Relaxed structures: CrAl5

Biaxial strain was applied to CrAl5 in the (0001) plane. Positive strain is tensile. The atoms and the rest of the lattice relaxed, so that the only stress is the imposed one.

CrAl5 (P6322), -1.5% biaxial strain in the (0001) plane, relaxed in PBE (VASP):
{"group": "P6_322", "cell": {"a": 4.757, "c": 8.814}, "sites": [["Al", "2b", 0, 0, 0.25], ["Al", "2d", "1/3", "2/3", 0.75], ["Al", "6g", 0, 0.3402, 0.5], ["Cr", "2c", "1/3", "2/3", 0.25]]}

CrAl5 (P6322), -0.75% biaxial strain in the (0001) plane, relaxed in PBE (VASP):
{"group": "P6_322", "cell": {"a": 4.793, "c": 8.786}, "sites": [["Al", "2b", 0, 0, 0.25], ["Al", "2d", "1/3", "2/3", 0.75], ["Al", "6g", 0, 0.3408, 0.5], ["Cr", "2c", "1/3", "2/3", 0.25]]}

CrAl5 (P6322), +0.75% biaxial strain in the (0001) plane, relaxed in PBE (VASP):
{"group": "P6_322", "cell": {"a": 4.865, "c": 8.73}, "sites": [["Al", "2b", 0, 0, 0.25], ["Al", "2d", "1/3", "2/3", 0.75], ["Al", "6g", 0, 0.3421, 0.5], ["Cr", "2c", "1/3", "2/3", 0.25]]}

CrAl5 (P6322), +1.5% biaxial strain in the (0001) plane, relaxed in PBE (VASP):
{"group": "P6_322", "cell": {"a": 4.901, "c": 8.701}, "sites": [["Al", "2b", 0, 0, 0.25], ["Al", "2d", "1/3", "2/3", 0.75], ["Al", "6g", 0, 0.3429, 0.5], ["Cr", "2c", "1/3", "2/3", 0.25]]}

CrAl5 (P6322), +1.5% biaxial strain in the (0001) plane, other dimensions held, relaxed in PBE (VASP):
{"group": "P6_322", "cell": {"a": 4.901, "c": 8.759}, "sites": [["Al", "2b", 0, 0, 0.25], ["Al", "2d", "1/3", "2/3", 0.75], ["Al", "6g", 0, 0.3427, 0.5], ["Cr", "2c", "1/3", "2/3", 0.25]]}
